Relaxed structures: SiC

The amount of N in SiC was varied, by putting it in place of one C atom (site 7 of 8) in cells of 48 and 16 atoms. In each cell the atoms and the lattice relaxed.

N substituting for C (site 7 of 8) in SiC (R3m), 4.17% N, relaxed in PBEsol (VASP):
48
Lattice="4.6159 -2.665 0.0007 4.6148 2.6631 0.0003 -1.5364 0.8871 20.1046" pbc="T T T"
Si 3.08 0.002 0.003
Si 6.15 0.001 0.004
Si 4.614 2.659 0.003
C 3.084 0.003 1.91
C 6.148 0.002 1.911
C 4.616 2.655 1.91
Si 3.078 -1.777 2.514
Si 1.539 0.887 2.514
Si 4.616 0.887 2.504
C 3.078 -1.776 4.389
C 1.538 0.887 4.389
N 4.615 0.887 4.396
Si 1.555 -0.881 5.031
Si 4.617 -0.907 5.031
Si 3.06 1.785 5.03
C 4.617 -0.879 6.889
C 3.088 1.769 6.888
C 6.146 1.769 6.889
Si 0.001 0.002 7.523
Si 3.076 -0.003 7.523
Si 6.157 -0.003 7.523
C -0.001 0.002 9.411
C 3.074 -0.001 9.411
C 6.154 -0.001 9.412
Si 1.538 -0.888 10.044
Si 4.615 -0.888 10.044
Si 3.076 1.776 10.043
C 1.542 -0.89 11.929
C 4.619 -0.89 11.929
C 3.08 1.773 11.928
Si 3.08 -1.778 12.56
Si 1.541 0.886 12.559
Si 4.618 0.886 12.56
C 3.078 -1.777 14.447
C 1.539 0.888 14.447
C 4.616 0.887 14.447
Si 0.001 0 15.074
Si 3.078 -0.002 15.074
Si 6.154 -0.001 15.074
C 0.003 -0.001 16.965
C 3.08 -0.003 16.965
C 6.156 -0.002 16.966
Si 1.541 -0.89 17.588
Si 4.618 -0.89 17.588
Si 3.079 1.774 17.583
C 1.54 -0.889 19.487
C 4.617 -0.89 19.487
C 3.078 1.774 19.478

N substituting for C (site 7 of 8) in SiC (R3m), 12.5% N, relaxed in PBEsol (VASP):
16
Lattice="-3.079 0 0 1.5395 -2.6665 0 1.5395 0.8888 19.9409" pbc="T T T"
Si 0 0 0.023
C 0 0 1.956
Si 0 -1.778 2.503
N 0 -1.778 4.357
Si -1.54 -0.889 4.955
C -1.54 -0.889 6.784
Si 0 0 7.421
C 0 0 9.299
Si -1.54 -0.889 9.943
C 1.54 -0.889 11.818
Si 0 -1.778 12.454
C 0 -1.778 14.335
Si 0 0 14.958
C 0 0 16.851
Si 1.54 -0.889 17.457
C 1.54 -0.889 19.367
